Magnetic moments of Sm3Cr2P3 (Cmcm)

The starting structure is that of Dy3Fe2Si3 (Cmcm), with Dy replaced by Sm, Fe replaced by Cr, and Si replaced by P.

Method
VASP relaxed the atoms and the lattice in PBE, with PBE PAW potentials (P, Cr_pv, Sm_3), a 520 eV cutoff, Gaussian smearing of 0.1 eV and 7×7×2 k-points along the computed cell's own vectors. The spins are collinear and spin–orbit coupling is left out, so no moment has an orbital part. An atom's moment is the part within a sphere round it, so the atoms' moments needn't add up to the cell's. In a test, such moments on V to Ni lay typically 0.2 to 0.4 μB from measured ordered moments. In a test, a search of spin orders like the one below ended with antiparallel spins for three in four known antiferromagnets, and with parallel ones for seven in eight ferromagnets.

Computing times, on virtual CPUs of a shared server
Method | k-points | Work | Runs | Total CPU time
PBE (VASP) | 7×7×2 | 1 cell of 16 atoms, relaxed | 9 | 6 h
A total includes any relaxation, mostly from another method's geometry, and further runs for band edges, spin states, other properties or references, whose cells and meshes can differ.

The 4f electrons of Sm are frozen in the core, as in Sm³⁺, so no computed moment includes theirs. By Hund's rules the free ion has 0.71 μB, from spin and orbit together, and a crystal's field can lower that. The PBE formation energy is against the pure elements, each relaxed by the same method, and has no fitted corrections. In a test on known compounds, such values lay typically 0.05 eV per atom from measured enthalpies, and over 0.18 in one case of ten. It doesn't show whether the crystal is stable against other compounds.

Results
Property | Method and value
Net spin moment of the 16-atom cell, without the 4f electrons of Sm | PBE gives 0.00 μB
Formation energy | PBE gives −0.888 eV/atom
Volume | PBE gives 19.52 Å³ per atom

In PBE the state given has antiparallel spins that cancel, and no gap or one of under 0.1 eV. Its spins started with sizes of 3 μB on Cr. The crystal was first relaxed from a start with parallel spins, and two other patterns of signs were then tried at that geometry. The lower lay 39 meV per atom of Cr below the first state, so it was relaxed in its turn and is the one given. The first had parallel spins, with a net moment of 6.02 μB for this cell. An order that wasn't tried may lie lower. The relaxation kept the symmetry of the atoms and their starting spins. Any distortions of under 0.02 Å were then averaged out.

Structure
The crystal is orthorhombic (Cmcm). Its 16-atom cell in fractional coordinates:
a, b, c = 6.018, 6.018, 13.799 Å; α, β, γ = 90°, 90°, 141.32°
P 0.8769 0.1231 0.0447
P 0.1231 0.8769 0.9553
P 0.1231 0.8769 0.5447
P 0.8769 0.1231 0.4553
P 0.8346 0.1654 0.75
P 0.1654 0.8346 0.25
Cr 0.272 0.728 0.4218
Cr 0.728 0.272 0.5782
Cr 0.728 0.272 0.9218
Cr 0.272 0.728 0.0782
Sm 0.5638 0.4362 0.1138
Sm 0.4362 0.5638 0.8862
Sm 0.4362 0.5638 0.6138
Sm 0.5638 0.4362 0.3862
Sm 0.1499 0.8501 0.75
Sm 0.8501 0.1499 0.25

Spin moments in μB, without the 4f electrons of Sm, in the same order of atoms:
PBE: 0.02 −0.02 0.02 −0.02 0.00 0.00 2.53 −2.53 2.53 −2.53 0.01 −0.01 0.01 −0.01 0.00 0.00